Relaxed structures: GdH3

One point defect at a time was put into GdH3: H vacancy (12-fold site); Li interstitial. The perfect cell has 24 atoms. Its lattice was held, and the atoms relaxed.

A neutral H vacancy (12-fold site) in GdH3 (P-3c1), 24-atom cell, spin-polarized, relaxed in PBEsol:
{"group": "P3", "cell": {"a": 6.352, "c": 6.571}, "sites": [["Gd", "3d", 0.3336, 0.0025, 0.2532], ["Gd", "3d", 0.3339, 0.3328, 0.7535], ["H", "1a", 0, 0, 0.2041], ["H", "1a", 0, 0, 0.6908], ["H", "1b", "1/3", "2/3", 0.7314], ["H", "1c", "2/3", "1/3", 0.3057], ["H", "1c", "2/3", "1/3", 0.8245], ["H", "3d", 0.0079, 0.3211, 0.9092], ["H", "3d", 0.0159, 0.6807, 0.4078], ["H", "3d", 0.3467, 0.3455, 0.0996], ["H", "3d", 0.3566, 0.0208, 0.5972]]}

A neutral Li interstitial in GdH3 (P-3c1), 24-atom cell, spin-polarized, relaxed in PBEsol:
{"group": "P3", "cell": {"a": 6.352, "c": 6.571}, "sites": [["Gd", "3d", 0.008, 0.3322, 0.239], ["Gd", "3d", 0.0092, 0.6748, 0.7557], ["H", "1a", 0, 0, 0.304], ["H", "1a", 0, 0, 0.7933], ["H", "1b", "1/3", "2/3", 0.2], ["H", "1b", "1/3", "2/3", 0.6892], ["H", "1c", "2/3", "1/3", 0.2288], ["H", "1c", "2/3", "1/3", 0.7665], ["H", "3d", 0.0081, 0.3488, 0.9015], ["H", "3d", 0.3256, 0.318, 0.0933], ["H", "3d", 0.3468, 0.0259, 0.5901], ["H", "3d", 0.3586, 0.3459, 0.4046], ["Li", "1c", "2/3", "1/3", 0.4975]]}
